Relaxed structures: Zr2Sn

Films of Zr2Sn with (101) faces were cut to different thicknesses. Each has the bulk's composition, and bare surfaces. The in-plane lattice was held at the bulk's, and all atoms relaxed.

The (101) surface of Zr2Sn (I4/mcm), 4.4 Å film, relaxed in r2SCAN:
6
Lattice="5.6769 0.008 0 -1.4432 5.4904 0 0 0 16.0663" pbc="T T F"
Sn -0.703 4.9 6.573
Zr 0.996 2.374 6.781
Zr 3.556 0.204 7.645
Zr 3.577 3.063 8.421
Zr 0.459 0.885 9.286
Sn 0.715 3.849 9.493

The (101) surface of Zr2Sn (I4/mcm), 4.4 Å film, relaxed in PBEsol:
6
Lattice="5.6139 0 0 -1.4348 5.4275 0 0 0 16.0663" pbc="T T F"
Sn -0.747 4.876 6.545
Zr 0.933 2.388 6.82
Zr 3.496 0.207 7.655
Zr 3.553 3.011 8.412
Zr 0.502 0.83 9.246
Sn 0.747 3.769 9.521

The (101) surface of Zr2Sn (I4/mcm), 6.6 Å film, relaxed in r2SCAN:
9
Lattice="5.6769 0.008 0 -1.4432 5.4904 0 0 0 18.2516" pbc="T T F"
Sn -0.681 4.82 6.61
Zr 0.998 2.242 6.748
Zr 3.672 0.302 7.522
Zr 3.597 2.979 8.796
Sn 0.757 3.85 9.126
Zr 0.632 0.883 9.456
Zr 3.701 0.279 10.729
Zr -0.86 3.672 11.503
Sn 2.062 2.708 11.641

The (101) surface of Zr2Sn (I4/mcm), 6.6 Å film, relaxed in PBEsol:
9
Lattice="5.6139 0 0 -1.4348 5.4275 0 0 0 18.2516" pbc="T T F"
Sn -0.679 4.727 6.632
Zr 1.01 2.194 6.779
Zr 3.65 0.311 7.543
Zr 3.548 2.943 8.81
Sn 0.745 3.806 9.126
Zr 0.629 0.868 9.442
Zr 3.672 0.294 10.708
Zr -0.882 3.65 11.473
Sn 1.999 2.664 11.62

The (101) surface of Zr2Sn (I4/mcm), 8.7 Å film, relaxed in r2SCAN:
12
Lattice="5.6769 0.008 0 -1.4432 5.4904 0 0 0 20.4369" pbc="T T F"
Sn -0.664 4.861 6.585
Zr 1.062 2.31 6.741
Zr 3.701 0.268 7.543
Zr 3.549 3.019 8.619
Sn 0.677 3.889 9.153
Zr 0.566 0.898 9.465
Zr 3.788 0.128 10.971
Sn 2.234 2.628 11.284
Zr -0.638 3.498 11.818
Zr 0.653 0.758 12.894
Zr 1.849 4.206 13.696
Sn 3.575 1.655 13.852

The (101) surface of Zr2Sn (I4/mcm), 8.7 Å film, relaxed in PBEsol:
12
Lattice="5.6139 0 0 -1.4348 5.4275 0 0 0 20.4369" pbc="T T F"
Sn -0.668 4.789 6.619
Zr 1.054 2.273 6.778
Zr 3.661 0.276 7.567
Zr 3.491 2.983 8.637
Sn 0.656 3.844 9.16
Zr 0.557 0.887 9.475
Zr 3.747 0.122 10.962
Sn 2.213 2.592 11.277
Zr -0.621 3.453 11.8
Zr 0.643 0.733 12.87
Zr 1.816 4.163 13.659
Sn 3.538 1.646 13.818

The (101) surface of Zr2Sn (I4/mcm), 10.9 Å film, relaxed in r2SCAN:
15
Lattice="5.6769 0.008 0 -1.4432 5.4904 0 0 0 22.6223" pbc="T T F"
Sn -0.692 4.836 6.577
Zr 1.035 2.281 6.724
Zr 3.677 0.271 7.528
Zr 3.544 2.986 8.661
Sn 0.662 3.876 9.116
Zr 0.59 0.896 9.436
Zr 3.751 0.163 10.846
Sn 2.164 2.679 11.311
Zr -0.674 3.571 11.776
Zr 0.842 0.702 13.186
Sn 3.704 1.533 13.506
Zr 2.107 4.092 13.961
Zr -0.551 3.527 15.095
Zr 2.067 1.486 15.898
Sn 4.979 0.47 16.046

The (101) surface of Zr2Sn (I4/mcm), 10.9 Å film, relaxed in PBEsol:
15
Lattice="5.6139 0 0 -1.4348 5.4275 0 0 0 22.6223" pbc="T T F"
Sn -0.707 4.772 6.618
Zr 1.015 2.255 6.771
Zr 3.632 0.283 7.558
Zr 3.479 2.965 8.687
Sn 0.634 3.842 9.139
Zr 0.568 0.892 9.448
Zr 3.718 0.157 10.846
Sn 2.132 2.64 11.311
Zr -0.673 3.538 11.776
Zr 0.842 0.681 13.174
Sn 3.678 1.498 13.483
Zr 2.102 4.025 13.935
Zr -0.529 3.487 15.064
Zr 2.046 1.461 15.851
Sn 4.92 0.44 16.005
